Relaxed structures: Mg2Cd2S3Se

In Mg2Cd2S3Se, every Cd atom was replaced by Mn, Hg or Pb. Each began in the structure of Mg2Cd2S3Se, and the atoms and the lattice relaxed within its symmetry.

Mg2Cd2S3Se (R3m), relaxed in SOGGA (VASP):
{"group": "R3m", "cell": {"a": 4.099, "c": 40.081}, "sites": [["Cd", "3a", 0, 0, 0.0035], ["Cd", "3a", 0, 0, 0.4993], ["Mg", "3a", 0, 0, 0.2466], ["Mg", "3a", 0, 0, 0.7504], ["S", "3a", 0, 0, 0.0661], ["S", "3a", 0, 0, 0.5623], ["S", "3a", 0, 0, 0.8113], ["Se", "3a", 0, 0, 0.3106]]}

Mg2Cd2S3Se (R3m), relaxed in r2SCAN+rVV10 (our DFT code):
{"group": "R3m", "cell": {"a": 4.107, "c": 40.346}, "sites": [["Cd", "3a", 0, 0, 0.5005], ["Cd", "3a", 0, 0, 0.9965], ["Mg", "3a", 0, 0, 0.2496], ["Mg", "3a", 0, 0, 0.7532], ["S", "3a", 0, 0, 0.1891], ["S", "3a", 0, 0, 0.4376], ["S", "3a", 0, 0, 0.9338], ["Se", "3a", 0, 0, 0.6897]]}

Mg2Mn2S3Se (R3m), spin-polarized, not the ground state, relaxed in SOGGA (VASP):
{"group": "R3m", "cell": {"a": 4.004, "c": 38.86}, "sites": [["Mg", "3a", 0, 0, 0.249], ["Mg", "3a", 0, 0, 0.7534], ["Mn", "3a", 0, 0, 0.5013], ["Mn", "3a", 0, 0, 0.9965], ["S", "3a", 0, 0, 0.1861], ["S", "3a", 0, 0, 0.4404], ["S", "3a", 0, 0, 0.9359], ["Se", "3a", 0, 0, 0.6874]]}

Mg2Mn2S3Se (R3m), spin-polarized, not the ground state, relaxed in r2SCAN+rVV10 (our DFT code):
{"group": "R3m", "cell": {"a": 4.028, "c": 39.351}, "sites": [["Mg", "3a", 0, 0, 0.2491], ["Mg", "3a", 0, 0, 0.7532], ["Mn", "3a", 0, 0, 0.5009], ["Mn", "3a", 0, 0, 0.9966], ["S", "3a", 0, 0, 0.187], ["S", "3a", 0, 0, 0.4396], ["S", "3a", 0, 0, 0.9356], ["Se", "3a", 0, 0, 0.688]]}

Mg2Hg2S3Se (R3m), relaxed in SOGGA (VASP):
{"group": "R3m", "cell": {"a": 4.127, "c": 39.948}, "sites": [["Hg", "3a", 0, 0, 0.5008], ["Hg", "3a", 0, 0, 0.9962], ["Mg", "3a", 0, 0, 0.2502], ["Mg", "3a", 0, 0, 0.7541], ["S", "3a", 0, 0, 0.1889], ["S", "3a", 0, 0, 0.4371], ["S", "3a", 0, 0, 0.9331], ["Se", "3a", 0, 0, 0.6896]]}

Mg2Hg2S3Se (R3m), relaxed in r2SCAN+rVV10 (our DFT code):
{"group": "R3m", "cell": {"a": 4.13, "c": 40.305}, "sites": [["Hg", "3a", 0, 0, 0.0039], ["Hg", "3a", 0, 0, 0.4995], ["Mg", "3a", 0, 0, 0.2462], ["Mg", "3a", 0, 0, 0.7499], ["S", "3a", 0, 0, 0.0669], ["S", "3a", 0, 0, 0.563], ["S", "3a", 0, 0, 0.8106], ["Se", "3a", 0, 0, 0.31]]}

Mg2Pb2S3Se (R3m), unstable to distortion according to a learned potential, relaxed in HSE06 (our DFT code):
{"group": "R3m", "cell": {"a": 4.102, "c": 48.027}, "sites": [["Mg", "3a", 0, 0, 0.2489], ["Mg", "3a", 0, 0, 0.7522], ["Pb", "3a", 0, 0, 0.5], ["Pb", "3a", 0, 0, 0.9969], ["S", "3a", 0, 0, 0.1954], ["S", "3a", 0, 0, 0.432], ["S", "3a", 0, 0, 0.9288], ["Se", "3a", 0, 0, 0.6959]]}

Mg2Pb2S3Se (R3m), unstable to distortion according to a learned potential, relaxed in PBEsol (our DFT code):
{"group": "R3m", "cell": {"a": 4.086, "c": 47.266}, "sites": [["Mg", "3a", 0, 0, 0.2489], ["Mg", "3a", 0, 0, 0.7522], ["Pb", "3a", 0, 0, 0.4994], ["Pb", "3a", 0, 0, 0.9962], ["S", "3a", 0, 0, 0.1954], ["S", "3a", 0, 0, 0.4327], ["S", "3a", 0, 0, 0.9295], ["Se", "3a", 0, 0, 0.6958]]}

Mg2Pb2S3Se (R3m), unstable to distortion according to a learned potential, relaxed in r2SCAN (our DFT code):
{"group": "R3m", "cell": {"a": 4.094, "c": 47.966}, "sites": [["Mg", "3a", 0, 0, 0.2479], ["Mg", "3a", 0, 0, 0.7511], ["Pb", "3a", 0, 0, 0.0033], ["Pb", "3a", 0, 0, 0.5002], ["S", "3a", 0, 0, 0.0711], ["S", "3a", 0, 0, 0.568], ["S", "3a", 0, 0, 0.8044], ["Se", "3a", 0, 0, 0.304]]}

Mg2Pb2S3Se (R3m), unstable to distortion according to a learned potential, relaxed in SOGGA (VASP):
{"group": "R3m", "cell": {"a": 4.067, "c": 47.198}, "sites": [["Mg", "3a", 0, 0, 0.2489], ["Mg", "3a", 0, 0, 0.7521], ["Pb", "3a", 0, 0, 0.4992], ["Pb", "3a", 0, 0, 0.996], ["S", "3a", 0, 0, 0.1954], ["S", "3a", 0, 0, 0.4328], ["S", "3a", 0, 0, 0.9296], ["Se", "3a", 0, 0, 0.6959]]}

Mg2Pb2S3Se (R3m), unstable to distortion according to a learned potential, relaxed in r2SCAN+rVV10 (our DFT code):
{"group": "R3m", "cell": {"a": 4.071, "c": 47.738}, "sites": [["Mg", "3a", 0, 0, 0.248], ["Mg", "3a", 0, 0, 0.7511], ["Pb", "3a", 0, 0, 0.0036], ["Pb", "3a", 0, 0, 0.5005], ["S", "3a", 0, 0, 0.0708], ["S", "3a", 0, 0, 0.5678], ["S", "3a", 0, 0, 0.8043], ["Se", "3a", 0, 0, 0.3039]]}

Mg2Hg2S3Se (R3m), held on the lattice of Mg2Cd2S3Se, relaxed in HSE06 (our DFT code):
{"group": "R3m", "cell": {"a": 4.128, "c": 40.512}, "sites": [["Hg", "3a", 0, 0, 0.5004], ["Hg", "3a", 0, 0, 0.9962], ["Mg", "3a", 0, 0, 0.2499], ["Mg", "3a", 0, 0, 0.7536], ["S", "3a", 0, 0, 0.1894], ["S", "3a", 0, 0, 0.4373], ["S", "3a", 0, 0, 0.9335], ["Se", "3a", 0, 0, 0.6899]]}

Mg2Hg2S3Se (R3m), held on the lattice of Mg2Cd2S3Se, relaxed in PBEsol (our DFT code):
{"group": "R3m", "cell": {"a": 4.106, "c": 40.165}, "sites": [["Hg", "3a", 0, 0, 0.004], ["Hg", "3a", 0, 0, 0.4995], ["Mg", "3a", 0, 0, 0.2461], ["Mg", "3a", 0, 0, 0.75], ["S", "3a", 0, 0, 0.0667], ["S", "3a", 0, 0, 0.5627], ["S", "3a", 0, 0, 0.8109], ["Se", "3a", 0, 0, 0.3102]]}

Mg2Hg2S3Se (R3m), held on the lattice of Mg2Cd2S3Se, relaxed in r2SCAN (our DFT code):
{"group": "R3m", "cell": {"a": 4.124, "c": 40.497}, "sites": [["Hg", "3a", 0, 0, 0.004], ["Hg", "3a", 0, 0, 0.4997], ["Mg", "3a", 0, 0, 0.2463], ["Mg", "3a", 0, 0, 0.75], ["S", "3a", 0, 0, 0.0668], ["S", "3a", 0, 0, 0.5629], ["S", "3a", 0, 0, 0.8104], ["Se", "3a", 0, 0, 0.3098]]}

Mg2Hg2S3Se (R3m), held on the lattice of Mg2Cd2S3Se, relaxed in SOGGA (VASP):
{"group": "R3m", "cell": {"a": 4.099, "c": 40.083}, "sites": [["Hg", "3a", 0, 0, 0.0041], ["Hg", "3a", 0, 0, 0.4995], ["Mg", "3a", 0, 0, 0.2461], ["Mg", "3a", 0, 0, 0.7499], ["S", "3a", 0, 0, 0.0667], ["S", "3a", 0, 0, 0.5627], ["S", "3a", 0, 0, 0.8109], ["Se", "3a", 0, 0, 0.3102]]}

Mg2Hg2S3Se (R3m), held on the lattice of Mg2Cd2S3Se, relaxed in r2SCAN+rVV10 (our DFT code):
{"group": "R3m", "cell": {"a": 4.107, "c": 40.346}, "sites": [["Hg", "3a", 0, 0, 0.0041], ["Hg", "3a", 0, 0, 0.4997], ["Mg", "3a", 0, 0, 0.2462], ["Mg", "3a", 0, 0, 0.75], ["S", "3a", 0, 0, 0.0668], ["S", "3a", 0, 0, 0.5629], ["S", "3a", 0, 0, 0.8104], ["Se", "3a", 0, 0, 0.3098]]}
